Computed properties of HfTiIr2Cu2Ga2 (P-4m2)

The starting structure is a calculated one from the Open Quantum Materials Database.

How was it computed?
We optimised the atoms and lattice with plane-wave r2SCAN in our DFT code, keeping the symmetry. For comparison we relaxed it with the hybrid HSE06 (our DFT code) and PBEsol (our DFT code).

Computing times, on virtual CPUs of a shared AMD EPYC server
Method | k-points | One run
r2SCAN (our DFT code) | 9×9×6 | 2 min on 1 CPU
r2SCAN (VASP) | 9×9×6 | not given
PBEsol (our DFT code) | 9×9×6 | 69 s on 1 CPU
r2SCAN+SOC (our DFT code) | 9×9×6 | 2.8 min on 2 CPUs
HSE06 (our DFT code) | 9×9×6 | 3.4 min on 8 CPUs
PBEsol+DMFT (w2dynamics) | 10×10×6 | not given
One run is the wall time to compute the 8-atom cell from scratch, at fixed geometry with those k-points, plus any analysis of its bands, orbitals and charges, which differs between methods. DMFT's k-points and times are for primitive cells, which can have fewer atoms, and one run covers its bands and all the iterations of its loop.

HSE06 tends to make a metal's bands too wide and its moments too large, so a GGA is often nearer to measurement. The density of states is a broadened average over interpolated bands, and can be 20% or more from the value at the Fermi level itself.

Where are the atoms?
The crystal is tetragonal, P-4m2 (No. 115), with a = 4.307 Å, c = 6.306 Å. Its sites are Ti 1c (1/2, 1/2, 1/2); Cu 2g (1/2, 0, 0.270); Ga 1b (1/2, 1/2, 0), 1d (0, 0, 1/2); Hf 1a (0, 0, 0); Ir 2g (0, 1/2, 0.263).

What does the calculation predict?
Formation energy (eV/atom): r2SCAN gives −0.566, HSE06 gives −0.626, PBEsol gives −0.515
Volume per atom (Å³): r2SCAN gives 14.62, HSE06 gives 14.70, PBEsol gives 14.44
Bulk modulus (GPa): PBEsol gives 192
Density of states at E_F (states/eV per atom): r2SCAN gives 0.63, HSE06 gives 0.53, PBEsol gives 0.68
Shear modulus (GPa): PBEsol gives 32
Debye temperature from elasticity (K): PBEsol gives 220
Highest phonon at Γ (cm⁻¹): PBEsol gives 268

It has no band gap in r2SCAN. It has none in HSE06 either. The machine-learned potential SevenNet-l3i5 has no result, as it relaxes the parent to another structure. Dynamical mean-field theory (PBEsol+DMFT in w2dynamics; U = 3.7 eV and J = 0.57 eV on Ti d) describes the paramagnet at 600 K. Such results depend on U and J. The paramagnet is a Fermi liquid. It has a mass enhancement of 1.0 and no large unscreened d moment.

What is known of its stability?
At 0 K, PBEsol finds an imaginary vibration in a supercell of 144 atoms, which may only come from too few k-points.